Relaxed structures: SnPS3

In a sheet of SnPS3, one Sn atom in 6 was replaced by Ga, Pb or Bi. All runs used one cell of 30 atoms, in which the atoms and the in-plane lattice relaxed.

A sheet of SnPS3, relaxed in PBE (VASP):
30
Lattice="9.9866 5.7658 0 -9.9866 5.7658 0 0 0 16.3653" pbc="T T F"
S -0.625 1.982 6.49
S -4.733 4.233 6.49
S 1.924 4.233 6.49
S -7.957 5.316 6.49
S -1.3 5.316 6.49
S 5.358 5.316 6.49
S -3.954 7.748 6.49
S 2.704 7.748 6.49
S -1.404 9.999 6.49
P -6.658 3.844 7.063
P 0 3.844 7.063
P 6.658 3.844 7.063
Sn -3.329 1.922 7.824
Sn 3.329 1.922 7.824
Sn 0 7.688 7.824
Sn 0 0 8.541
Sn -3.329 5.766 8.541
Sn 3.329 5.766 8.541
P -6.658 3.844 9.302
P 0 3.844 9.302
P 6.658 3.844 9.302
S 1.3 2.372 9.875
S -1.924 3.454 9.875
S 4.733 3.454 9.875
S -6.033 5.705 9.875
S 0.625 5.705 9.875
S 7.283 5.705 9.875
S -2.029 8.138 9.875
S 4.628 8.138 9.875
S 1.404 9.22 9.875

Ga substituting for Sn in a sheet of SnPS3, 1 in 6, spin-polarized, relaxed in PBE (VASP):
30
Lattice="9.974 5.7585 0 -9.974 5.7585 0 0 0 16.3653" pbc="T T F"
S 1.816 3.936 6.392
S 5.657 5.363 6.392
S 2.501 7.976 6.392
S -4.786 4.296 6.509
S -1.327 5.225 6.509
S -3.861 7.755 6.509
S -0.839 1.852 6.552
S -7.95 5.558 6.552
S -1.185 9.865 6.552
P -0.091 3.706 7.06
P -6.719 3.985 7.06
P -3.164 9.585 7.06
Sn -3.277 1.902 7.96
Sn -6.688 7.645 7.96
Sn -0.009 7.728 7.96
Sn 3.325 5.758 8.298
Ga 0 0 8.364
Sn -3.325 5.758 8.506
P 0.027 3.688 9.301
P 6.767 3.937 9.301
P 3.181 9.65 9.301
S 1.15 2.021 9.781
S 7.649 5.744 9.781
S 1.175 9.51 9.781
S 4.83 3.832 9.913
S 0.904 5.418 9.913
S 4.24 8.026 9.913
S -1.886 3.497 9.97
S -6.003 5.644 9.97
S -2.085 8.135 9.97

Pb substituting for Sn in a sheet of SnPS3, 1 in 6, relaxed in PBE (VASP):
30
Lattice="10.0039 5.7758 0 -10.0039 5.7758 0 0 0 16.3653" pbc="T T F"
S -0.63 2.039 6.459
S -4.71 4.206 6.494
S 1.933 4.274 6.504
S -7.923 5.302 6.459
S 5.336 5.312 6.504
S -1.288 5.37 6.494
S 2.735 7.741 6.504
S -4.006 7.751 6.494
S -1.451 9.986 6.459
P 6.643 3.838 7.061
P 0.002 3.879 7.061
P 3.358 9.61 7.061
Sn -3.342 1.929 7.809
Sn 3.341 1.93 7.809
Sn 0.001 7.693 7.809
Sn -3.335 5.776 8.54
Pb 0 0 8.605
Sn 3.335 5.776 8.558
P -6.647 3.852 9.301
P -0.013 3.869 9.301
P -3.344 9.606 9.301
S 1.293 2.416 9.9
S 4.737 3.431 9.873
S -1.94 3.463 9.859
S -6.035 5.725 9.859
S 0.603 5.734 9.873
S 7.265 5.688 9.9
S -2.029 8.14 9.859
S 4.664 8.163 9.873
S 1.445 9.224 9.9

Bi substituting for Sn in a sheet of SnPS3, 1 in 6, relaxed in PBE (VASP):
30
Lattice="10.0609 5.8087 0 -10.0609 5.8087 0 0 0 16.3653" pbc="T T F"
S -0.79 2.03 6.46
S 1.908 4.127 6.473
S -4.774 4.21 6.504
S -1.259 5.378 6.504
S 5.533 5.397 6.473
S -7.908 5.478 6.46
S -4.028 7.838 6.504
S 2.621 7.901 6.473
S -1.363 9.918 6.46
P -6.714 3.904 7.06
P -0.024 3.851 7.06
P -3.323 9.671 7.06
Sn 3.413 1.979 7.946
Sn 0.007 7.672 7.946
Sn 6.64 7.775 7.946
Bi 0 0 8.336
Sn 3.354 5.809 8.403
Sn -3.354 5.809 8.494
P -0.034 3.813 9.315
P -6.742 3.932 9.315
P -3.285 9.682 9.315
S 1.17 2.218 9.845
S 7.555 5.712 9.845
S 1.336 9.495 9.845
S -1.967 3.552 9.908
S 4.835 3.666 9.905
S 0.757 5.597 9.905
S -6.002 5.736 9.908
S -2.093 8.138 9.908
S 4.469 8.163 9.905
